Pt6PbAl (P4/mmm)

Pt6PbAl was derived from Pt6InAl (P4/mmm) by replacing In by Pb.

Method
r2SCAN: meta-GGA DFT (VASP), gave the structure
HSE06: hybrid DFT (VASP), at the r2SCAN geometry
PBEsol: plane-wave DFT (VASP), relaxed for itself
PET-OMat-S: machine-learned potential, relaxed for itself

Computing times, on virtual CPUs of a shared Intel Xeon server
Method | k-points | One run
r2SCAN (VASP) | 9×9×5 | 3.4 min on 1 CPU
PBEsol (VASP) | 9×9×5 | 89 s on 1 CPU
SCAN (VASP) | 9×9×5 | 3.2 min on 2 CPUs
r2SCAN-L (VASP) | 9×9×5 | 3.7 min on 1 CPU
HSE06 (VASP) | 8×8×4 | 12 min on 16 CPUs
HSEsol (VASP) | 8×8×4 | 16 min on 16 CPUs
PET-OMat-S | n/a | under 1 s on 1 CPU
One run is the wall time to compute the 8-atom cell from scratch, at fixed geometry with those k-points, plus any analysis of its bands, orbitals and charges, which differs between methods. HSE06 (VASP) takes its exact exchange from every second k-point along each axis. HSEsol (VASP) takes its exact exchange from every second k-point along each axis.

HSE06 tends to make a metal's bands too wide and its moments too large, so a GGA is often nearer to measurement. The density of states is a broadened average over interpolated bands, and can be 20% or more from the value at the Fermi level itself.

Structure
data_Pt6PbAl
_symmetry_space_group_name_H-M 'P4/mmm'
_symmetry_Int_Tables_number 123
_cell_length_a 3.992
_cell_length_b 3.992
_cell_length_c 8.033
_cell_angle_alpha 90
_cell_angle_beta 90
_cell_angle_gamma 90
loop_
_atom_site_label
_atom_site_fract_x
_atom_site_fract_y
_atom_site_fract_z
Al1 0.5 0.5 0.5
Pb1 0.5 0.5 0
Pt1 0 0 0
Pt2 0 0 0.5
Pt3 0 0.5 0.27

Properties
Property | r2SCAN | HSE06 | PBEsol | PET-OMat-S
Formation energy (eV/atom) | −0.435 | n/a | −0.408 | −0.391
Volume per atom (Å³) | 16.00 | n/a | 15.71 | 16.35
Bulk modulus (GPa) | 211 | n/a | 222 | 183
Density of states at E_F (states/eV per atom) | 0.51 | 0.34 | 0.52 | n/a
Shear modulus (GPa) | 64 | n/a | 70 | 52
Debye temperature from elasticity (K) | 250 | n/a | 260 | 225
Highest phonon at Γ (cm⁻¹) | n/a | n/a | 258 | 238

It has no band gap in r2SCAN, and the states at the Fermi level are mainly Pt d. It has none in HSE06 or HSEsol either.

Stability
At 0 K, PBEsol finds no imaginary vibration at the zone centre.